Computed properties of La3Cu2Zn4 (C2/m)

The starting structure is a calculated one from the Alexandria database (agm003338912).

How was it computed?
The geometry is from r2SCAN (our DFT code, 500 eV cutoff) under symmetry constraints. Values from the hybrid HSE06 (our DFT code) and PBEsol (our DFT code) follow a separate relaxation.

Computing times, on virtual CPUs of a shared AMD EPYC server
Method | k-points | One run
r2SCAN (our DFT code) | 8×8×4 | 1.8 min on 1 CPU
r2SCAN (VASP) | 8×8×4 | not given
PBEsol (our DFT code) | 8×8×4 | 69 s on 1 CPU
r2SCAN+D3(BJ)-ATM (our DFT code) | 8×8×4 | 85 s on 1 CPU
HISS (our DFT code) | 8×8×4 | 74 s on 8 CPUs
HSE06 (our DFT code) | 8×8×4 | 74 s on 8 CPUs
One run is the wall time to compute the 9-atom cell from scratch, at fixed geometry with those k-points, plus any analysis of its bands, orbitals and charges, which differs between methods.

A machine-learned potential finds that this structure, once disturbed, distorts and gains at least 11 meV per atom. HSE06 tends to make a metal's bands too wide and its moments too large, so a GGA is often nearer to measurement. The density of states is a broadened average over interpolated bands, and can be 20% or more from the value at the Fermi level itself. The k-mesh alone can make changes of about 3% in the density of states, so its trend here is hardly resolved.

Where are the atoms?
The crystal is monoclinic (C2/m). Its primitive cell in POSCAR format:
La3Cu2Zn4
1.0
5.4045 -2.2527 0.0905
5.4045 2.2527 0.0905
-3.3067 0 8.0369
Cu Zn La
2 4 3
Direct
0.3957 0.3957 0.7283
0.6043 0.6043 0.2717
0.0449 0.0449 0.3766
0.9551 0.9551 0.6234
0.2752 0.2752 0.9386
0.7248 0.7248 0.0614
0 0 0
0.329 0.329 0.3412
0.671 0.671 0.6588

What does the calculation predict?
Property | r2SCAN | HSE06 | PBEsol
Formation energy (eV/atom) | −0.304 | −0.302 | −0.266
Volume per atom (Å³) | 21.89 | 22.42 | 20.83
Bulk modulus (GPa) | n/a | n/a | 62
Density of states at E_F (states/eV per atom) | 0.81 | 0.67 | 0.77
Shear modulus (GPa) | n/a | n/a | 24

It has no band gap in r2SCAN. It has none in HISS or HSE06 either. The machine-learned potential PET-OMAD-S has no result, as it relaxes the parent to another structure.

What is known of its stability?
At 0 K, PBEsol finds no imaginary vibration at the zone centre.